Relaxed structures: AuAl2

A uniaxial stress strained AuAl2 along [110]. Positive strain is tensile. The atoms and the rest of the lattice relaxed, so that the only stress is the imposed one.

AuAl2 (Fm-3m), relaxed in TM (VASP):
{"group": "Fm-3m", "cell": {"a": 5.987}, "sites": [["Al", "8c", 0.25, 0.25, 0.25], ["Au", "4a", 0, 0, 0]]}

AuAl2 (Fm-3m), relaxed in r2SCAN+D3(BJ) (GPAW):
{"group": "Fm-3m", "cell": {"a": 5.994}, "sites": [["Al", "8c", 0.25, 0.25, 0.25], ["Au", "4a", 0, 0, 0]]}

AuAl2 (Fm-3m), -2% uniaxial strain along [110], relaxed in r2SCAN (VASP):
{"group": "Immm", "cell": {"a": 4.161, "b": 4.26, "c": 6.071}, "sites": [["Al", "4j", 0, 0.5, 0.2459], ["Au", "2a", 0, 0, 0]]}

AuAl2 (Fm-3m), -2% uniaxial strain along [110], relaxed in PBEsol (VASP):
{"group": "Immm", "cell": {"a": 4.158, "b": 4.256, "c": 6.07}, "sites": [["Al", "4j", 0, 0.5, 0.2459], ["Au", "2a", 0, 0, 0]]}

AuAl2 (Fm-3m), -2% uniaxial strain along [110], relaxed in TM (VASP):
{"group": "Immm", "cell": {"a": 4.149, "b": 4.247, "c": 6.061}, "sites": [["Al", "4j", 0, 0.5, 0.2456], ["Au", "2a", 0, 0, 0]]}

AuAl2 (Fm-3m), -1% uniaxial strain along [110], relaxed in r2SCAN (VASP):
{"group": "Immm", "cell": {"a": 4.204, "b": 4.256, "c": 6.035}, "sites": [["Al", "4j", 0, 0.5, 0.2478], ["Au", "2a", 0, 0, 0]]}

AuAl2 (Fm-3m), -1% uniaxial strain along [110], relaxed in PBEsol (VASP):
{"group": "Immm", "cell": {"a": 4.201, "b": 4.251, "c": 6.033}, "sites": [["Al", "4j", 0, 0.5, 0.2479], ["Au", "2a", 0, 0, 0]]}

AuAl2 (Fm-3m), -1% uniaxial strain along [110], relaxed in TM (VASP):
{"group": "Immm", "cell": {"a": 4.191, "b": 4.243, "c": 6.02}, "sites": [["Al", "4j", 0, 0.5, 0.2477], ["Au", "2a", 0, 0, 0]]}

AuAl2 (Fm-3m), +1% uniaxial strain along [110], relaxed in r2SCAN (VASP):
{"group": "Immm", "cell": {"a": 4.237, "b": 4.289, "c": 5.977}, "sites": [["Al", "4j", 0, 0.5, 0.2478], ["Au", "2a", 0, 0, 0]]}

AuAl2 (Fm-3m), +1% uniaxial strain along [110], relaxed in PBEsol (VASP):
{"group": "Immm", "cell": {"a": 4.234, "b": 4.285, "c": 5.969}, "sites": [["Al", "4j", 0, 0.5, 0.2479], ["Au", "2a", 0, 0, 0]]}

AuAl2 (Fm-3m), +1% uniaxial strain along [110], relaxed in TM (VASP):
{"group": "Immm", "cell": {"a": 4.223, "b": 4.276, "c": 5.957}, "sites": [["Al", "4j", 0, 0.5, 0.2477], ["Au", "2a", 0, 0, 0]]}

AuAl2 (Fm-3m), +2% uniaxial strain along [110], relaxed in r2SCAN (VASP):
{"group": "Immm", "cell": {"a": 4.231, "b": 4.331, "c": 5.949}, "sites": [["Al", "4j", 0, 0.5, 0.2462], ["Au", "2a", 0, 0, 0]]}

AuAl2 (Fm-3m), +2% uniaxial strain along [110], relaxed in PBEsol (VASP):
{"group": "Immm", "cell": {"a": 4.227, "b": 4.328, "c": 5.944}, "sites": [["Al", "4j", 0, 0.5, 0.2462], ["Au", "2a", 0, 0, 0]]}

AuAl2 (Fm-3m), +2% uniaxial strain along [110], relaxed in LDA (Quantum ESPRESSO):
{"group": "Immm", "cell": {"a": 4.196, "b": 4.294, "c": 5.896}, "sites": [["Al", "4j", 0, 0.5, 0.2464], ["Au", "2a", 0, 0, 0]]}

AuAl2 (Fm-3m), +2% uniaxial strain along [110], relaxed in TM (VASP):
{"group": "Immm", "cell": {"a": 4.216, "b": 4.318, "c": 5.928}, "sites": [["Al", "4j", 0, 0.5, 0.2459], ["Au", "2a", 0, 0, 0]]}

AuAl2 (Fm-3m), +2% uniaxial strain along [110], relaxed in r2SCAN+D3(BJ) (GPAW):
{"group": "Immm", "cell": {"a": 4.228, "b": 4.323, "c": 5.934}, "sites": [["Al", "4j", 0, 0.5, 0.2466], ["Au", "2a", 0, 0, 0]]}

AuAl2 (Fm-3m), +2% uniaxial strain along [110], other dimensions held, relaxed in r2SCAN (VASP):
{"group": "Immm", "cell": {"a": 4.246, "b": 4.331, "c": 6.005}, "sites": [["Al", "4j", 0, 0.5, 0.2466], ["Au", "2a", 0, 0, 0]]}
